Relaxed structures: Pb3ZrTi2O9

A uniaxial stress strained Pb3ZrTi2O9 along [010]. Positive strain is tensile. Indices refer to the conventional cell of the ordered crystal (Pm). On the tetragonal axes of the simpler crystal in which Ti and Zr aren't told apart, [010] is of the type <100>. The atoms and the rest of the lattice relaxed, so that the only stress is the imposed one.

Pb3ZrTi2O9 (Pm), -0.5% uniaxial strain along [010], relaxed in PBEsol:
{"group": "Pm", "cell": {"a": 5.814, "b": 3.94, "c": 8.948, "beta": 104.73}, "sites": [["O", "1a", 0.1404, 0, 0.3221], ["O", "1a", 0.5008, 0, 0.9955], ["O", "1a", 0.8296, 0, 0.6729], ["O", "1b", 0.1555, 0.5, 0.8329], ["O", "1b", 0.34, 0.5, 0.1563], ["O", "1b", 0.5201, 0.5, 0.5114], ["O", "1b", 0.6605, 0.5, 0.8335], ["O", "1b", 0.8371, 0.5, 0.1658], ["O", "1b", 0.9868, 0.5, 0.5047], ["Pb", "1a", 0.0917, 0, 0.0213], ["Pb", "1a", 0.4218, 0, 0.7136], ["Pb", "1a", 0.7418, 0, 0.3846], ["Ti", "1b", 0.5639, 0.5, 0.0278], ["Ti", "1b", 0.8759, 0.5, 0.6923], ["Zr", "1b", 0.2145, 0.5, 0.3554]]}

Pb3ZrTi2O9 (Pm), -1% uniaxial strain along [010], relaxed in PBEsol:
{"group": "Pm", "cell": {"a": 5.832, "b": 3.92, "c": 8.959, "beta": 104.43}, "sites": [["O", "1a", 0.1389, 0, 0.321], ["O", "1a", 0.5005, 0, 0.9954], ["O", "1a", 0.8284, 0, 0.6722], ["O", "1b", 0.154, 0.5, 0.8321], ["O", "1b", 0.3403, 0.5, 0.1565], ["O", "1b", 0.5193, 0.5, 0.5112], ["O", "1b", 0.6604, 0.5, 0.8336], ["O", "1b", 0.8369, 0.5, 0.1655], ["O", "1b", 0.9866, 0.5, 0.5045], ["Pb", "1a", 0.0926, 0, 0.0221], ["Pb", "1a", 0.4223, 0, 0.7141], ["Pb", "1a", 0.7425, 0, 0.3847], ["Ti", "1b", 0.5654, 0.5, 0.0286], ["Ti", "1b", 0.8764, 0.5, 0.6925], ["Zr", "1b", 0.2158, 0.5, 0.3561]]}

Pb3ZrTi2O9 (Pm), -1.5% uniaxial strain along [010], relaxed in PBEsol:
{"group": "Pm", "cell": {"a": 5.851, "b": 3.9, "c": 8.97, "beta": 104.11}, "sites": [["O", "1a", 0.1374, 0, 0.32], ["O", "1a", 0.5001, 0, 0.9953], ["O", "1a", 0.8272, 0, 0.6715], ["O", "1b", 0.1525, 0.5, 0.8314], ["O", "1b", 0.3406, 0.5, 0.1567], ["O", "1b", 0.5185, 0.5, 0.5109], ["O", "1b", 0.6604, 0.5, 0.8337], ["O", "1b", 0.8366, 0.5, 0.1652], ["O", "1b", 0.9866, 0.5, 0.5043], ["Pb", "1a", 0.0935, 0, 0.0229], ["Pb", "1a", 0.4229, 0, 0.7147], ["Pb", "1a", 0.7433, 0, 0.3847], ["Ti", "1b", 0.5668, 0.5, 0.0293], ["Ti", "1b", 0.8768, 0.5, 0.6928], ["Zr", "1b", 0.2172, 0.5, 0.3569]]}

Pb3ZrTi2O9 (Pm), -1.5% uniaxial strain along [010], other dimensions held, relaxed in PBEsol:
{"group": "Pm", "cell": {"a": 5.798, "b": 3.9, "c": 8.937, "beta": 105.09}, "sites": [["O", "1a", 0.1364, 0, 0.3219], ["O", "1a", 0.499, 0, 0.9953], ["O", "1a", 0.8318, 0, 0.6741], ["O", "1b", 0.16, 0.5, 0.8342], ["O", "1b", 0.3398, 0.5, 0.1573], ["O", "1b", 0.5231, 0.5, 0.5135], ["O", "1b", 0.6637, 0.5, 0.835], ["O", "1b", 0.8359, 0.5, 0.1673], ["O", "1b", 0.9888, 0.5, 0.5053], ["Pb", "1a", 0.0864, 0, 0.0188], ["Pb", "1a", 0.4197, 0, 0.7124], ["Pb", "1a", 0.7413, 0, 0.3809], ["Ti", "1b", 0.5615, 0.5, 0.0269], ["Ti", "1b", 0.8769, 0.5, 0.6917], ["Zr", "1b", 0.2162, 0.5, 0.3556]]}
